Relaxed structures: Ga2S2Te

In Ga2S2Te, a fraction x of the Te atoms was replaced by Se. Every composition used one cell of 20 atoms with 4 of these sites, and the atoms and the lattice relaxed.

Ga2S2Te (I41md), relaxed in HSE06 (VASP):
{"group": "I4_1md", "cell": {"a": 7.142, "c": 10.253}, "sites": [["Ga", "8b", 0, 0.2779, 0.2497], ["S", "8b", 0, 0.2387, 0.0274], ["Te", "4a", 0, 0, 0.4073]]}

Ga8S8Te3Se (Pmm2), relaxed in PBEsol (GPAW):
{"group": "Pmm2", "cell": {"a": 6.984, "b": 7.073, "c": 10.23}, "sites": [["Ga", "2e", 0.2722, 0, 0.7505], ["Ga", "2f", 0.2238, 0.5, 0.2484], ["Ga", "2g", 0, 0.223, 0.0006], ["Ga", "2h", 0.5, 0.2756, 0.4968], ["S", "2e", 0.2478, 0, 0.9754], ["S", "2f", 0.2531, 0.5, 0.4733], ["S", "2g", 0, 0.2536, 0.2252], ["S", "2h", 0.5, 0.243, 0.7218], ["Se", "1a", 0, 0, 0.6109], ["Te", "1b", 0, 0.5, 0.8394], ["Te", "1c", 0.5, 0, 0.3348], ["Te", "1d", 0.5, 0.5, 0.0845]]}

Ga8S8Te3Se (Pmm2), relaxed in r2SCAN (VASP):
{"group": "Pmm2", "cell": {"a": 7.02, "b": 7.127, "c": 10.28}, "sites": [["Ga", "2e", 0.2725, 0, 0.7502], ["Ga", "2f", 0.2224, 0.5, 0.2491], ["Ga", "2g", 0, 0.2217, 0.0013], ["Ga", "2h", 0.5, 0.2769, 0.4975], ["S", "2e", 0.2433, 0, 0.9724], ["S", "2f", 0.2573, 0.5, 0.4711], ["S", "2g", 0, 0.2581, 0.2229], ["S", "2h", 0.5, 0.2382, 0.7193], ["Se", "1a", 0, 0, 0.6144], ["Te", "1b", 0, 0.5, 0.8437], ["Te", "1c", 0.5, 0, 0.3393], ["Te", "1d", 0.5, 0.5, 0.0887]]}

Ga4S4TeSe (Imm2), relaxed in HSE06 (VASP) (doubtful: two programs disagree under PBEsol):
{"group": "Imm2", "cell": {"a": 6.933, "b": 7.128, "c": 10.398}, "sites": [["Ga", "4c", 0.2279, 0.5, 0.2496], ["Ga", "4d", 0, 0.2232, 0.9985], ["S", "4c", 0.2445, 0, 0.9694], ["S", "4d", 0, 0.2613, 0.2177], ["Se", "2a", 0, 0, 0.6139], ["Te", "2b", 0, 0.5, 0.8427]]}

Ga4S4TeSe (Imm2), relaxed in PBEsol (GPAW) (doubtful: two programs disagree under PBEsol):
{"group": "Imm2", "cell": {"a": 6.902, "b": 7.061, "c": 10.304}, "sites": [["Ga", "4c", 0.2281, 0.5, 0.2494], ["Ga", "4d", 0, 0.2245, 0.9976], ["S", "4c", 0.2497, 0, 0.9728], ["S", "4d", 0, 0.2553, 0.2208], ["Se", "2a", 0, 0, 0.6088], ["Te", "2b", 0, 0.5, 0.8367]]}

Ga8S8TeSe3 (Pmm2), relaxed in PBEsol (GPAW):
{"group": "Pmm2", "cell": {"a": 6.892, "b": 6.963, "c": 10.378}, "sites": [["Ga", "2e", 0.2719, 0, 0.7502], ["Ga", "2f", 0.2294, 0.5, 0.2468], ["Ga", "2g", 0, 0.2252, 0.9965], ["Ga", "2h", 0.5, 0.2708, 0.4986], ["S", "2e", 0.2515, 0, 0.9719], ["S", "2f", 0.2519, 0.5, 0.4687], ["S", "2g", 0, 0.253, 0.2182], ["S", "2h", 0.5, 0.2479, 0.7203], ["Se", "1a", 0, 0, 0.6106], ["Se", "1c", 0.5, 0, 0.36], ["Se", "1d", 0.5, 0.5, 0.1063], ["Te", "1b", 0, 0.5, 0.8342]]}

Ga8S8TeSe3 (Pmm2), relaxed in r2SCAN (VASP):
{"group": "Pmm2", "cell": {"a": 6.912, "b": 7.002, "c": 10.396}, "sites": [["Ga", "2e", 0.2724, 0, 0.7501], ["Ga", "2f", 0.2288, 0.5, 0.247], ["Ga", "2g", 0, 0.2235, 0.9977], ["Ga", "2h", 0.5, 0.2712, 0.4982], ["S", "2e", 0.2478, 0, 0.9697], ["S", "2f", 0.2559, 0.5, 0.4666], ["S", "2g", 0, 0.2569, 0.2169], ["S", "2h", 0.5, 0.2434, 0.7177], ["Se", "1a", 0, 0, 0.6136], ["Se", "1c", 0.5, 0, 0.363], ["Se", "1d", 0.5, 0.5, 0.11], ["Te", "1b", 0, 0.5, 0.8388]]}

Ga2S2Se (I41md), relaxed in HSE06 (VASP):
{"group": "I4_1md", "cell": {"a": 6.915, "c": 10.545}, "sites": [["Ga", "8b", 0, 0.271, 0.2521], ["S", "8b", 0, 0.2447, 0.0354], ["Se", "4a", 0, 0, 0.3866]]}
